Relaxed structures: LaY3O6

Films of LaY3O6 with (010) faces were cut to different thicknesses. Each has the bulk's composition, and bare surfaces. Indices refer to the conventional cell of the ordered crystal (Cm). The in-plane lattice was held at the bulk's, and all atoms relaxed.

The (010) surface of LaY3O6 (Cm), 3.7 Å film, relaxed in PBEsol (Quantum ESPRESSO):
20
Lattice="11.6921 -0.0009 0 -0.0812 6.4997 0 0 0 14.8364" pbc="T T F"
O 3.285 1.15 5.837
Y 3.968 5.638 6.019
O 6.283 2.865 6.341
O 1.875 5.345 6.278
O 8.188 5.462 6.572
Y 7.616 1.097 6.715
La 1.06 1.111 6.899
O 5.647 0.164 7.148
O 9.965 1.058 7.149
Y 4.402 2.105 7.306
Y 10.207 5.354 7.531
O 11.453 3.414 7.688
O 4.078 4.308 7.687
La 6.866 4.36 7.938
Y 1.729 4.347 8.121
O 2.382 2.213 8.264
O 0.397 6.116 8.496
O 7.762 2.094 8.558
Y 9.855 2.388 8.817
O 9.091 4.4 8.999

The (010) surface of LaY3O6 (Cm), 5.5 Å film, relaxed in PBEsol (Quantum ESPRESSO):
30
Lattice="11.6921 -0.0009 0 -0.0812 6.4997 0 0 0 16.6727" pbc="T T F"
O 2.121 5.156 6.236
O 7.635 5.611 6.181
Y 4.184 5.117 6.41
O 3.897 0.705 6.545
La 1.639 0.864 6.517
Y 9.784 5.405 6.47
O 9.735 1.008 6.584
Y 7.376 1.238 6.656
O 5.795 3.024 6.737
O 11.331 3.718 6.887
O 6.232 0.383 8.336
Y 4.5 2.033 8.336
O 2.192 2.191 8.336
O 8.068 2.363 8.336
Y 10.217 2.427 8.336
Y 1.231 4.308 8.336
O 3.907 4.415 8.336
La 6.935 4.486 8.336
O 9.232 4.713 8.336
O 0.503 6.47 8.336
O 11.331 3.718 9.786
O 5.795 3.024 9.936
Y 7.376 1.238 10.016
O 3.897 0.705 10.128
O 9.735 1.008 10.089
La 1.639 0.864 10.155
Y 9.784 5.405 10.203
Y 4.184 5.117 10.263
O 2.121 5.156 10.436
O 7.635 5.611 10.492

The (010) surface of LaY3O6 (Cm), 7.3 Å film, relaxed in PBEsol (Quantum ESPRESSO):
40
Lattice="11.6921 -0.0009 0 -0.0812 6.4997 0 0 0 18.5091" pbc="T T F"
La 2.051 0.692 6.014
O 2.542 5.022 6.068
O 4.215 0.652 6.541
O 9.226 1.105 6.649
O 11.161 3.742 6.624
Y 4.71 5 6.593
O 6.827 5.561 6.659
Y 10.043 5.621 6.662
O 5.865 2.945 6.928
Y 7.093 1.139 7.132
O 0.25 6.404 7.398
O 2.159 2.22 7.722
Y 1.26 4.305 7.772
Y 4.301 2.071 8.242
Y 10.015 2.518 8.152
O 9.238 4.679 8.335
O 4.431 4.324 8.637
La 6.953 4.353 8.779
O 7.922 2.248 8.902
O 5.847 0.387 8.987
O -0.04 3.637 9.523
O 2.035 5.498 9.607
La 1.148 1.103 9.73
O 10.318 1.074 9.872
O 3.432 1.43 10.174
Y 10.106 5.32 10.267
Y 4.129 5.768 10.358
Y 7.146 1.055 10.737
O 7.965 5.469 10.787
O 6.137 3.154 11.111
Y 1.206 4.389 11.377
O -0.022 6.196 11.581
O 1.022 2.311 11.85
Y 4.238 2.371 11.847
O 5.355 0.493 11.885
Y 10.597 1.749 11.916
O 3.339 4.356 11.86
O 10.02 3.901 11.968
O 8.428 1.772 12.441
La 7.857 3.942 12.495
